Crystal record: Zn3PbTe4 (P-43m)

This crystal was modelled from CdTe (F-43m) by replacing 25% of the Cd by Pb in an ordered pattern, then replacing Cd by Zn.

We optimised the atoms and lattice with plane-wave PBEsol in Quantum ESPRESSO, keeping the symmetry. For comparison we relaxed it with the machine-learned potential MACE-MPA-0, r2SCAN (VASP) and the hybrid HSE06 (VASP).

Computing times, on virtual CPUs of a shared Intel Xeon server
Method | k-points | One run
PBEsol (Quantum ESPRESSO) | 4×4×4 | 2 min on 2 CPUs
r2SCAN (VASP) | 4×4×4 | not given
HSE06 (VASP) | 3×3×3 | not given
MACE-MPA-0 | n/a | under 1 s on 1 CPU
One run is the wall time to compute the 8-atom cell from scratch, at fixed geometry with those k-points, plus any analysis of its bands, orbitals and charges, which differs between methods. Semilocal runs correct the energies, forces and stresses of HSE06 (VASP) for a coarse k-mesh, and a single run's time leaves them out.

Spin-orbit coupling is left out of the properties listed below, though the crystal holds Pb and Te.

The crystal is cubic (P-43m). Its primitive cell in extended XYZ format, in Å:
8
Lattice="0 0 -6.3563 0 -6.3563 0 -6.3563 0 0" pbc="T T T"
Pb 0 0 0
Zn -3.178 -3.178 0
Zn -3.178 0 -3.178
Zn 0 -3.178 -3.178
Te -1.748 -1.748 -1.748
Te -4.608 -4.608 -1.748
Te -4.608 -1.748 -4.608
Te -1.748 -4.608 -4.608

Zn has 4 Te at 2.67 Å.

At 0 K, PBEsol finds almost no stiffness against one strain, though local-orbital WC in the program SIESTA finds no imaginary vibration at the zone centre.

Band gap (eV): PBEsol gives 0.00, r2SCAN gives 0.21
Formation energy (eV/atom): PBEsol gives −0.229, MACE-MPA-0 gives −0.343, r2SCAN gives −0.395, HSE06 gives −0.430
Volume per atom (Å³): PBEsol gives 32.10, MACE-MPA-0 gives 34.55, r2SCAN gives 33.02, HSE06 gives 33.39
Highest TO phonon at Γ (cm⁻¹): PBEsol gives 167, MACE-MPA-0 gives 137

It has no band gap in PBEsol.